Relaxed structures: InGa2PSb2

In InGa2PSb2, one Sb atom in 8 (next to 3 Ga and 1 In) was replaced by Ge, Sn or Te. All runs used one cell of 24 atoms, in which the atoms and the lattice relaxed.

Ge substituting for Sb (next to 3 Ga and 1 In) in InGa2PSb2 (P3m1), 1 in 8, relaxed in PBE (VASP):
{"group": "P3m1", "cell": {"a": 8.52, "c": 10.749}, "sites": [["Ga", "1b", "1/3", "2/3", 0.6944], ["Ga", "1c", "2/3", "1/3", 0.9769], ["Ga", "3d", 0.1576, 0.3151, 0.9795], ["Ga", "3d", 0.3313, 0.1657, 0.6929], ["Ge", "1a", 0, 0, 0.056], ["In", "1a", 0, 0, 0.3006], ["In", "3d", 0.5021, 0.0043, 0.3255], ["P", "1c", "2/3", "1/3", 0.7533], ["P", "3d", 0.1666, 0.3332, 0.7563], ["Sb", "1b", "1/3", "2/3", 0.4428], ["Sb", "3d", 0.0035, 0.5018, 0.063], ["Sb", "3d", 0.3221, 0.1611, 0.4414]]}

Sn substituting for Sb (next to 3 Ga and 1 In) in InGa2PSb2 (P3m1), 1 in 8, relaxed in PBE (VASP):
{"group": "P3m1", "cell": {"a": 8.597, "c": 10.801}, "sites": [["Ga", "1b", "1/3", "2/3", 0.6895], ["Ga", "1c", "2/3", "1/3", 0.9776], ["Ga", "3d", 0.1638, 0.3276, 0.974], ["Ga", "3d", 0.3344, 0.1672, 0.6926], ["In", "1a", 0, 0, 0.3219], ["In", "3d", 0.501, 0.002, 0.3255], ["P", "1c", "2/3", "1/3", 0.7559], ["P", "3d", 0.1676, 0.3352, 0.7526], ["Sb", "1b", "1/3", "2/3", 0.4395], ["Sb", "3d", 0.0028, 0.5014, 0.0629], ["Sb", "3d", 0.3313, 0.1656, 0.4428], ["Sn", "1a", 0, 0, 0.0645]]}

Te substituting for Sb (next to 3 Ga and 1 In) in InGa2PSb2 (P3m1), 1 in 8, relaxed in PBE (VASP):
{"group": "P3m1", "cell": {"a": 8.751, "c": 10.644}, "sites": [["Ga", "1b", "1/3", "2/3", 0.6965], ["Ga", "1c", "2/3", "1/3", 0.9702], ["Ga", "3d", 0.1728, 0.3455, 0.9701], ["Ga", "3d", 0.3341, 0.167, 0.6943], ["In", "1a", 0, 0, 0.342], ["In", "3d", 0.0028, 0.5014, 0.3314], ["P", "1c", "2/3", "1/3", 0.7475], ["P", "3d", 0.1657, 0.3314, 0.7479], ["Sb", "1b", "1/3", "2/3", 0.4419], ["Sb", "3d", 0.3375, 0.1688, 0.4391], ["Sb", "3d", 0.5018, 0.0035, 0.0636], ["Te", "1a", 0, 0, 0.0629]]}
